Computed properties of CuCoGe (P-62m)

This crystal was built from MnCoGe (P-62m) by replacing Mn by Cu.

Method
The geometry is from PBEsol (our DFT code, 420 eV cutoff) under symmetry constraints. Single-point runs followed with MS-PBEl (VASP). Values from the machine-learned potential PET-OMat-S follow a separate relaxation.

Computing times, on virtual CPUs of a shared AMD EPYC server
Method | k-points | One run
PBEsol (our DFT code) | 6×6×9 | 42 s on 1 CPU
MS-PBEl (VASP) | 6×6×9 | not given
PET-OMat-S | n/a | under 1 s on 1 CPU
PBEsol+DMFT (w2dynamics) | 14×8×8 | not given
One run is the wall time to compute the 9-atom cell from scratch, at fixed geometry with those k-points, plus any analysis of its bands, orbitals and charges, which differs between methods. DMFT's k-points and times are for primitive cells, which can have fewer atoms, and one run covers its bands and all the iterations of its loop.

The properties listed below are for a state with no moment on Co. MS-PBEl is a meta-GGA “made simple”, meant for molecules on metals. The density of states is a broadened average over interpolated bands, and can be 20% or more from the value at the Fermi level itself.

Structure
The crystal is hexagonal (P-62m). Its primitive cell in fractional coordinates:
a, b, c = 6.283, 6.283, 3.199 Å; α, β, γ = 90°, 90°, 120°
Cu 0.3882 0 0
Cu 0.6118 0.6118 0
Cu 0 0.3882 0
Co 0.7288 0 0.5
Co 0.2712 0.2712 0.5
Co 0 0.7288 0.5
Ge 0 0 0
Ge 0.3333 0.6667 0.5
Ge 0.6667 0.3333 0.5

Stability
At 0 K, PBEsol finds no imaginary vibration at the zone centre.

Properties
Formation energy (eV/atom): PBEsol gives −0.100, PET-OMat-S gives −0.051
Volume per atom (Å³): PBEsol gives 12.15, PET-OMat-S gives 12.76
Bulk modulus (GPa): PBEsol gives 167, PET-OMat-S gives 145
Density of states at E_F (states/eV per atom): PBEsol gives 0.43, MS-PBEl gives 0.34
Shear modulus (GPa): PBEsol gives 45, PET-OMat-S gives 44
Debye temperature from elasticity (K): PBEsol gives 330, PET-OMat-S gives 327

It has no band gap in PBEsol, and the states at the Fermi level are mainly Co d. r2SCAN in our DFT code has no result, as it relaxes the crystal to another structure. The hybrid HISS in our DFT code has no result, as it relaxes the parent to another structure. Dynamical mean-field theory (PBEsol+DMFT in w2dynamics; U = 7.3 eV and J = 0.88 eV on Co d) describes the paramagnet at 600 K. Such results depend on U and J. The paramagnet is a Fermi liquid. It has a mass enhancement of 1.3 and no large unscreened d moment.